Relaxed structures: K2NiCl5

In K2NiCl5, a fraction x of the K atoms was replaced by Cs. Every composition used one cell of 8 atoms with 2 of these sites, and the atoms and the lattice relaxed.

K2NiCl5 (I4mm), spin-polarized, relaxed in optPBE-vdW (VASP):
{"group": "I4mm", "cell": {"a": 7.06, "c": 8.783}, "sites": [["Cl", "2a", 0, 0, 0.0351], ["Cl", "8c", 0.2229, 0.2229, 0.7441], ["K", "4b", 0, 0.5, 0.4972], ["Ni", "2a", 0, 0, 0.7734]]}

K2NiCl5 (I4mm), spin-polarized, relaxed in r2SCAN+rVV10 (our DFT code):
{"group": "I4mm", "cell": {"a": 6.934, "c": 8.76}, "sites": [["Cl", "2a", 0, 0, 0.0333], ["Cl", "8c", 0.2238, 0.2238, 0.744], ["K", "4b", 0, 0.5, 0.4977], ["Ni", "2a", 0, 0, 0.7748]]}

K2NiCl5 (I4mm), spin-polarized, relaxed in r2SCAN50 (our DFT code):
{"group": "I4mm", "cell": {"a": 7.006, "c": 9.073}, "sites": [["Cl", "2a", 0, 0, 0.0301], ["Cl", "8c", 0.2232, 0.2232, 0.7425], ["K", "4b", 0, 0.5, 0.0002], ["Ni", "2a", 0, 0, 0.7787]]}

CsKNiCl5 (Imm2), spin-polarized, relaxed in PBEsol (our DFT code):
{"group": "Imm2", "cell": {"a": 6.909, "b": 7.201, "c": 9.392}, "sites": [["Cl", "2a", 0, 0, 0.0184], ["Cl", "8e", 0.2221, 0.2141, 0.7471], ["Cs", "2b", 0, 0.5, 0.9934], ["K", "2b", 0, 0.5, 0.5035], ["Ni", "2a", 0, 0, 0.7758]]}

CsKNiCl5 (Imm2), spin-polarized, relaxed in optPBE-vdW (VASP):
{"group": "Imm2", "cell": {"a": 6.96, "b": 7.324, "c": 9.535}, "sites": [["Cl", "2a", 0, 0, 0.0197], ["Cl", "8e", 0.2254, 0.2156, 0.7472], ["Cs", "2b", 0, 0.5, 0.9917], ["K", "2b", 0, 0.5, 0.5039], ["Ni", "2a", 0, 0, 0.7754]]}

CsKNiCl5 (Imm2), spin-polarized, relaxed in LDA (GPAW):
{"group": "Imm2", "cell": {"a": 6.669, "b": 6.992, "c": 9.118}, "sites": [["Cl", "2a", 0, 0, 0.023], ["Cl", "8e", 0.2279, 0.2185, 0.7464], ["Cs", "2b", 0, 0.5, 0.9915], ["K", "2b", 0, 0.5, 0.5036], ["Ni", "2a", 0, 0, 0.7758]]}

CsKNiCl5 (Imm2), spin-polarized, relaxed in r2SCAN+rVV10 (our DFT code):
{"group": "Imm2", "cell": {"a": 6.851, "b": 7.185, "c": 9.489}, "sites": [["Cl", "2a", 0, 0, 0.0184], ["Cl", "8e", 0.2259, 0.2167, 0.7469], ["Cs", "2b", 0, 0.5, 0.9922], ["K", "2b", 0, 0.5, 0.5043], ["Ni", "2a", 0, 0, 0.7768]]}

CsKNiCl5 (Imm2), spin-polarized, relaxed in HSE06 (our DFT code):
{"group": "Imm2", "cell": {"a": 7.066, "b": 7.388, "c": 9.758}, "sites": [["Cl", "2a", 0, 0, 0.0128], ["Cl", "8e", 0.2186, 0.2103, 0.7471], ["Cs", "2b", 0, 0.5, 0.9942], ["K", "2b", 0, 0.5, 0.5069], ["Ni", "2a", 0, 0, 0.7768]]}

CsKNiCl5 (Imm2), spin-polarized, relaxed in r2SCAN50 (our DFT code):
{"group": "Imm2", "cell": {"a": 6.956, "b": 7.264, "c": 9.739}, "sites": [["Cl", "2a", 0, 0, 0.0168], ["Cl", "8e", 0.2242, 0.2165, 0.7449], ["Cs", "2b", 0, 0.5, 0.9929], ["K", "2b", 0, 0.5, 0.5097], ["Ni", "2a", 0, 0, 0.7803]]}

Cs2NiCl5 (I4mm), spin-polarized, relaxed in r2SCAN (our DFT code):
{"group": "I4mm", "cell": {"a": 7.303, "c": 9.961}, "sites": [["Cl", "2a", 0, 0, 0.0091], ["Cl", "8c", 0.2129, 0.2129, 0.7481], ["Cs", "4b", 0, 0.5, 0.0003], ["Ni", "2a", 0, 0, 0.7774]]}

Cs2NiCl5 (I4mm), spin-polarized, relaxed in PBEsol (our DFT code):
{"group": "I4mm", "cell": {"a": 7.21, "c": 9.728}, "sites": [["Cl", "2a", 0, 0, 0.0112], ["Cl", "8c", 0.2134, 0.2134, 0.7481], ["Cs", "4b", 0, 0.5, 0.4998], ["Ni", "2a", 0, 0, 0.7761]]}

Cs2NiCl5 (I4mm), spin-polarized, relaxed in optPBE-vdW (VASP):
{"group": "I4mm", "cell": {"a": 7.283, "c": 9.937}, "sites": [["Cl", "2a", 0, 0, 0.0118], ["Cl", "8c", 0.2163, 0.2163, 0.7482], ["Cs", "4b", 0, 0.5, 0.4995], ["Ni", "2a", 0, 0, 0.7759]]}

Cs2NiCl5 (I4mm), spin-polarized, relaxed in LDA (GPAW):
{"group": "I4mm", "cell": {"a": 6.973, "c": 9.471}, "sites": [["Cl", "2a", 0, 0, 0.0155], ["Cl", "8c", 0.2186, 0.2186, 0.7475], ["Cs", "4b", 0, 0.5, 0.4988], ["Ni", "2a", 0, 0, 0.7762]]}

Cs2NiCl5 (I4mm), spin-polarized, relaxed in r2SCAN+rVV10 (our DFT code):
{"group": "I4mm", "cell": {"a": 7.157, "c": 9.852}, "sites": [["Cl", "2a", 0, 0, 0.0114], ["Cl", "8c", 0.217, 0.217, 0.7479], ["Cs", "4b", 0, 0.5, 0.4995], ["Ni", "2a", 0, 0, 0.7773]]}

Cs2NiCl5 (I4mm), spin-polarized, relaxed in r2SCAN50 (our DFT code):
{"group": "I4mm", "cell": {"a": 7.27, "c": 10.056}, "sites": [["Cl", "2a", 0, 0, 0.0116], ["Cl", "8c", 0.2157, 0.2157, 0.7466], ["Cs", "4b", 0, 0.5, 0.4998], ["Ni", "2a", 0, 0, 0.7817]]}
